Relaxed structures: Ag2SnSSe2

Shear strain was applied to Ag2SnSSe2 between [010] and [100]. The strain is the decrease of the right angle between them, in hundredths of a radian. Indices refer to the conventional cell of the ordered crystal (Cmc21). Only the atoms relaxed in the strained cells.

Ag2SnSSe2 (Cmc21), relaxed in PBEsol (VASP):
{"group": "Cmc2_1", "cell": {"a": 12.513, "b": 7.232, "c": 6.809}, "sites": [["Ag", "8b", 0.1516, 0.1685, 0.0006], ["S", "4a", 0, 0.3455, 0.8551], ["Se", "8b", 0.1698, 0.1716, 0.3792], ["Sn", "4a", 0, 0.33, 0.4826]]}

Ag2SnSSe2 (Cmc21), relaxed in SOGGA (VASP):
{"group": "Cmc2_1", "cell": {"a": 12.411, "b": 7.211, "c": 6.776}, "sites": [["Ag", "8b", 0.1488, 0.1672, 0.0022], ["S", "4a", 0, 0.3472, 0.8531], ["Se", "8b", 0.1715, 0.1712, 0.3797], ["Sn", "4a", 0, 0.3285, 0.4804]]}

Ag2SnSSe2 (Cmc21), +1.12% shear strain between [010] and [100], relaxed in HSE06 (VASP):
{"group": "P2_1", "cell": {"a": 7.345, "b": 6.843, "c": 7.379, "beta": 119.51}, "sites": [["Ag", "2a", 0.3054, 0.0025, 0.9893], ["Ag", "2a", 0.3076, 0.5012, 0.3152], ["S", "2a", 0.0003, 0.1492, 0.6486], ["Se", "2a", 0.3273, 0.6169, 0.9818], ["Se", "2a", 0.3316, 0.1156, 0.3457], ["Sn", "2a", 0.0007, 0.0172, 0.3355]]}

Ag2SnSSe2 (Cmc21), +1.12% shear strain between [010] and [100], relaxed in PBEsol (VASP):
{"group": "P2_1", "cell": {"a": 7.191, "b": 6.809, "c": 7.232, "beta": 119.54}, "sites": [["Ag", "2a", 0.3022, 0, 0.9816], ["Ag", "2a", 0.3044, 0.4987, 0.32], ["S", "2a", 0.0005, 0.1449, 0.6548], ["Se", "2a", 0.3375, 0.6214, 0.9963], ["Se", "2a", 0.3417, 0.1202, 0.3414], ["Sn", "2a", 0.0006, 0.0174, 0.3302]]}

Ag2SnSSe2 (Cmc21), +1.12% shear strain between [010] and [100], relaxed in r2SCAN (VASP):
{"group": "P2_1", "cell": {"a": 7.281, "b": 6.855, "c": 7.347, "beta": 119.66}, "sites": [["Ag", "2a", 0.2994, 0.0009, 0.9857], ["Ag", "2a", 0.3017, 0.4991, 0.3126], ["S", "2a", 0.0003, 0.1491, 0.6499], ["Se", "2a", 0.3325, 0.6185, 0.9871], ["Se", "2a", 0.3371, 0.1169, 0.3456], ["Sn", "2a", 0.0008, 0.018, 0.3332]]}

Ag2SnSSe2 (Cmc21), +1.12% shear strain between [010] and [100], relaxed in SOGGA (VASP):
{"group": "P2_1", "cell": {"a": 7.144, "b": 6.776, "c": 7.209, "beta": 119.66}, "sites": [["Ag", "2a", 0.2971, 0.9987, 0.9802], ["Ag", "2a", 0.2989, 0.4971, 0.316], ["S", "2a", 0.0006, 0.1467, 0.6532], ["Se", "2a", 0.3404, 0.6209, 0.998], ["Se", "2a", 0.3452, 0.1197, 0.3427], ["Sn", "2a", 0.001, 0.0194, 0.329]]}

Ag2SnSSe2 (Cmc21), +2.25% shear strain between [010] and [100], relaxed in HSE06 (VASP):
{"group": "P2_1", "cell": {"a": 7.309, "b": 6.843, "c": 7.379, "beta": 119.02}, "sites": [["Ag", "2a", 0.3038, 0.003, 0.9877], ["Ag", "2a", 0.3078, 0.5005, 0.3144], ["S", "2a", 0.0011, 0.1493, 0.6489], ["Se", "2a", 0.3249, 0.6174, 0.9798], ["Se", "2a", 0.3341, 0.115, 0.3459], ["Sn", "2a", 0.0016, 0.0173, 0.3358]]}

Ag2SnSSe2 (Cmc21), +2.25% shear strain between [010] and [100], relaxed in PBEsol (VASP):
{"group": "P2_1", "cell": {"a": 7.156, "b": 6.809, "c": 7.232, "beta": 119.06}, "sites": [["Ag", "2a", 0.3011, 0.0006, 0.9801], ["Ag", "2a", 0.3056, 0.4981, 0.3199], ["S", "2a", 0.0011, 0.1449, 0.6549], ["Se", "2a", 0.3353, 0.6219, 0.9944], ["Se", "2a", 0.344, 0.1197, 0.3413], ["Sn", "2a", 0.0013, 0.0174, 0.3305]]}

Ag2SnSSe2 (Cmc21), +2.25% shear strain between [010] and [100], relaxed in r2SCAN (VASP):
{"group": "P2_1", "cell": {"a": 7.246, "b": 6.855, "c": 7.348, "beta": 119.17}, "sites": [["Ag", "2a", 0.2983, 0.0017, 0.9841], ["Ag", "2a", 0.3034, 0.4985, 0.3123], ["S", "2a", 0.0007, 0.149, 0.6502], ["Se", "2a", 0.3302, 0.6192, 0.9849], ["Se", "2a", 0.3393, 0.1163, 0.3455], ["Sn", "2a", 0.0016, 0.0179, 0.3337]]}

Ag2SnSSe2 (Cmc21), +2.25% shear strain between [010] and [100], relaxed in SOGGA (VASP):
{"group": "P2_1", "cell": {"a": 7.108, "b": 6.776, "c": 7.209, "beta": 119.17}, "sites": [["Ag", "2a", 0.2964, 0.9992, 0.9787], ["Ag", "2a", 0.3004, 0.4968, 0.3166], ["S", "2a", 0.0013, 0.1468, 0.6536], ["Se", "2a", 0.338, 0.6212, 0.9961], ["Se", "2a", 0.3471, 0.1192, 0.3423], ["Sn", "2a", 0.0017, 0.0194, 0.3294]]}

Ag2SnSSe2 (Cmc21), +3.38% shear strain between [010] and [100], relaxed in HSE06 (VASP):
{"group": "P2_1", "cell": {"a": 7.273, "b": 6.843, "c": 7.379, "beta": 118.53}, "sites": [["Ag", "2a", 0.3034, 0.0037, 0.986], ["Ag", "2a", 0.3095, 0.4999, 0.3143], ["S", "2a", 0.0018, 0.1493, 0.6491], ["Se", "2a", 0.3227, 0.6179, 0.9779], ["Se", "2a", 0.3363, 0.1144, 0.3456], ["Sn", "2a", 0.0025, 0.0173, 0.336]]}

Ag2SnSSe2 (Cmc21), +3.38% shear strain between [010] and [100], relaxed in PBEsol (VASP):
{"group": "P2_1", "cell": {"a": 7.121, "b": 6.809, "c": 7.233, "beta": 118.57}, "sites": [["Ag", "2a", 0.3003, 0.0015, 0.9786], ["Ag", "2a", 0.3068, 0.4973, 0.3196], ["S", "2a", 0.0016, 0.1449, 0.6552], ["Se", "2a", 0.3329, 0.6226, 0.9924], ["Se", "2a", 0.3462, 0.119, 0.3413], ["Sn", "2a", 0.0021, 0.0174, 0.3308]]}

Ag2SnSSe2 (Cmc21), +3.38% shear strain between [010] and [100], relaxed in r2SCAN (VASP):
{"group": "P2_1", "cell": {"a": 7.21, "b": 6.855, "c": 7.348, "beta": 118.68}, "sites": [["Ag", "2a", 0.2972, 0.0025, 0.9818], ["Ag", "2a", 0.3052, 0.4976, 0.3125], ["S", "2a", 0.0008, 0.1491, 0.6501], ["Se", "2a", 0.328, 0.6199, 0.9832], ["Se", "2a", 0.3413, 0.1155, 0.345], ["Sn", "2a", 0.0023, 0.018, 0.3338]]}

Ag2SnSSe2 (Cmc21), +3.38% shear strain between [010] and [100], relaxed in SOGGA (VASP):
{"group": "P2_1", "cell": {"a": 7.073, "b": 6.776, "c": 7.21, "beta": 118.68}, "sites": [["Ag", "2a", 0.2952, 0.9999, 0.977], ["Ag", "2a", 0.3021, 0.4961, 0.3167], ["S", "2a", 0.0017, 0.1467, 0.6536], ["Se", "2a", 0.3358, 0.6219, 0.9943], ["Se", "2a", 0.3493, 0.1186, 0.3418], ["Sn", "2a", 0.0024, 0.0194, 0.3295]]}
